CsHgF (P4/nmm)

The starting structure is a calculated one from the Alexandria database (agm005667244).

How was it computed?
The geometry is from r2SCAN (VASP, 520 eV cutoff) under symmetry constraints. Values from the hybrid HSE06 (VASP) and PBEsol (VASP) follow a separate relaxation.

Computing times, on virtual CPUs of a shared Intel Xeon server
Method | k-points | One run
r2SCAN (VASP) | 6×6×3 | not given
r2SCAN (GPAW) | 6×6×3 | 3.4 min on 4 CPUs
PBEsol (VASP) | 6×6×3 | not given
LMBJ (VASP) | 6×6×3 | not given
SCAN (VASP) | 6×6×3 | not given
HSE06 (VASP) | 4×4×2 | not given
B3PW91 (VASP) | 4×4×2 | not given
One run is the wall time to compute the 6-atom cell from scratch, at fixed geometry with those k-points, plus any analysis of its bands, orbitals and charges, which differs between methods. Semilocal runs correct the energies, forces and stresses of HSE06 (VASP) for a coarse k-mesh, and a single run's time leaves them out.

Spin-orbit coupling is left out of the properties listed below, though the crystal holds Hg. The HSE06 k-mesh is coarse, which can put its gap about 0.05 eV off.

Where are the atoms?
The crystal is tetragonal (P4/nmm). Its primitive cell in POSCAR format:
CsHgF
1.0
4.194 0 0
0 4.194 0
0 0 10.0772
F Cs Hg
2 2 2
Direct
0.5 0 0.8644
0 0.5 0.1356
0.5 0 0.1542
0 0.5 0.8458
0.5 0 0.5702
0 0.5 0.4298

What is known of its stability?
At 0 K, r2SCAN finds no imaginary vibration at the zone centre, though PBEsol finds a vibration that is very soft or unstable.

What does the calculation predict?
Property | Method and value
Band gap (eV) | r2SCAN gives 1.21, HSE06 gives 2.78, PBEsol gives 0.41
Formation energy (eV/atom) | r2SCAN gives −1.847, HSE06 gives −1.752, PBEsol gives −1.685
Volume per atom (Å³) | r2SCAN gives 29.54, HSE06 gives 33.14, PBEsol gives 28.05
Bulk modulus (GPa) | PBEsol gives 19
Harmonic-mean electron mass (m_e) | r2SCAN gives 0.268, PBEsol gives 0.205
Harmonic-mean hole mass (m_e) | r2SCAN gives 1.29, PBEsol gives 1.13

In r2SCAN the gap is indirect; the valence edge is mainly Hg s and F p; the conduction edge is mainly Hg p. In GPAW, r2SCAN gives a band gap of 1.08 eV. LMBJ in the program VASP disagrees on the harmonic-mean hole mass, giving 1.70 m_e. Local-orbital PBEsol+D3 in the program SIESTA disagrees on the volume per atom, giving 25.11 Å³.